Relaxed structures: HfNb4

In HfNb4, every Nb atom was replaced by V, Zr or Ta. Each began in the structure of HfNb4, and the atoms and the lattice relaxed within its symmetry.

HfNb4 (C2/m), relaxed in PBEsol (our DFT code):
{"group": "C2/m", "cell": {"a": 13.776, "b": 4.604, "c": 2.898, "beta": 98.07}, "sites": [["Hf", "2a", 0, 0, 0], ["Nb", "4i", 0.1025, 0.5, 0.4413], ["Nb", "4i", 0.2022, 0, 0.7959]]}

HfNb4 (C2/m), relaxed in optB86b-vdW (VASP):
{"group": "C2/m", "cell": {"a": 13.902, "b": 4.64, "c": 2.919, "beta": 98.18}, "sites": [["Hf", "2a", 0, 0, 0], ["Nb", "4i", 0.102, 0.5, 0.4432], ["Nb", "4i", 0.2018, 0, 0.795]]}

HfNb4 (C2/m), relaxed in vdW-DF3-opt2 (Quantum ESPRESSO):
{"group": "C2/m", "cell": {"a": 13.852, "b": 4.621, "c": 2.915, "beta": 98.14}, "sites": [["Hf", "2a", 0, 0, 0], ["Nb", "4i", 0.1024, 0.5, 0.4424], ["Nb", "4i", 0.2021, 0, 0.7954]]}

HfNb4 (C2/m), relaxed in rev-vdW-DF2 (CP2K):
{"group": "C2/m", "cell": {"a": 13.91, "b": 4.649, "c": 2.929, "beta": 98.23}, "sites": [["Hf", "2a", 0, 0, 0], ["Nb", "4i", 0.1022, 0.5, 0.4431], ["Nb", "4i", 0.2018, 0, 0.7943]]}

HfV4 (C2/m), relaxed in r2SCAN (our DFT code) (doubtful: it relaxed to a cell whose proportions differ from the given one's by over 8%):
{"group": "C2/m", "cell": {"a": 11.906, "b": 4.481, "c": 2.831, "beta": 94.72}, "sites": [["Hf", "2a", 0, 0, 0], ["V", "4i", 0.1091, 0.5, 0.4627], ["V", "4i", 0.2134, 0, 0.801]]}

HfV4 (C2/m), relaxed in rev-vdW-DF2 (CP2K):
{"group": "C2/m", "cell": {"a": 12.046, "b": 4.404, "c": 2.84, "beta": 94.64}, "sites": [["Hf", "2a", 0, 0, 0], ["V", "4i", 0.1104, 0.5, 0.4598], ["V", "4i", 0.2116, 0, 0.8006]]}

HfZr4 (Immm), relaxed in rev-vdW-DF2 (CP2K) (doubtful: the cells may differ in a second way, such as a distortion that only some of them made, so their differences needn't come from the stated change):
{"group": "Immm", "cell": {"a": 3.123, "b": 5.082, "c": 14.357}, "sites": [["Hf", "2a", 0, 0, 0], ["Zr", "4i", 0, 0, 0.3996], ["Zr", "4j", 0, 0.5, 0.298]]}

HfTa4 (C2/m), relaxed in optB86b-vdW (VASP):
{"group": "C2/m", "cell": {"a": 13.786, "b": 4.689, "c": 2.899, "beta": 97.09}, "sites": [["Hf", "2a", 0, 0, 0], ["Ta", "4i", 0.1033, 0.5, 0.4413], ["Ta", "4i", 0.2035, 0, 0.7997]]}

HfTa4 (C2/m), relaxed in vdW-DF3-opt2 (Quantum ESPRESSO):
{"group": "C2/m", "cell": {"a": 13.776, "b": 4.686, "c": 2.896, "beta": 97.11}, "sites": [["Hf", "2a", 0, 0, 0], ["Ta", "4i", 0.1033, 0.5, 0.4409], ["Ta", "4i", 0.2035, 0, 0.7997]]}

HfTa4 (C2/m), relaxed in r2SCAN (our DFT code):
{"group": "C2/m", "cell": {"a": 13.814, "b": 4.709, "c": 2.911, "beta": 97.22}, "sites": [["Hf", "2a", 0, 0, 0], ["Ta", "4i", 0.1035, 0.5, 0.4439], ["Ta", "4i", 0.2041, 0, 0.7992]]}

HfTa4 (C2/m), relaxed in HSE06 (our DFT code):
{"group": "C2/m", "cell": {"a": 13.784, "b": 4.734, "c": 2.922, "beta": 96.9}, "sites": [["Hf", "2a", 0, 0, 0], ["Ta", "4i", 0.1039, 0.5, 0.451], ["Ta", "4i", 0.2055, 0, 0.8022]]}

HfTa4 (C2/m), relaxed in rev-vdW-DF2 (CP2K):
{"group": "C2/m", "cell": {"a": 13.802, "b": 4.697, "c": 2.905, "beta": 97.08}, "sites": [["Hf", "2a", 0, 0, 0], ["Ta", "4i", 0.1036, 0.5, 0.4426], ["Ta", "4i", 0.2037, 0, 0.8]]}

HfV4 (C2/m), held on the lattice of HfNb4, relaxed in PBEsol (our DFT code):
{"group": "C2/m", "cell": {"a": 13.776, "b": 4.604, "c": 2.899, "beta": 98.07}, "sites": [["Hf", "2a", 0, 0, 0], ["V", "4i", 0.1253, 0.5, 0.4719], ["V", "4i", 0.2106, 0, 0.8089]]}

HfV4 (C2/m), held on the lattice of HfNb4, relaxed in r2SCAN (our DFT code):
{"group": "C2/m", "cell": {"a": 13.959, "b": 4.646, "c": 2.925, "beta": 98.36}, "sites": [["Hf", "2a", 0, 0, 0], ["V", "4i", 0.1262, 0.5, 0.4846], ["V", "4i", 0.2111, 0, 0.8135]]}

HfV4 (C2/m), held on the lattice of HfNb4, relaxed in HSE06 (our DFT code):
{"group": "C2/m", "cell": {"a": 14.062, "b": 4.617, "c": 2.92, "beta": 98.94}, "sites": [["Hf", "2a", 0, 0, 0], ["V", "4i", 0.1314, 0.5, 0.4931], ["V", "4i", 0.2122, 0, 0.8199]]}

HfV4 (C2/m), held on the lattice of HfNb4, relaxed in rev-vdW-DF2 (CP2K):
{"group": "C2/m", "cell": {"a": 13.912, "b": 4.649, "c": 2.928, "beta": 98.24}, "sites": [["Hf", "2a", 0, 0, 0], ["V", "4i", 0.1264, 0.5, 0.4757], ["V", "4i", 0.2107, 0, 0.8062]]}
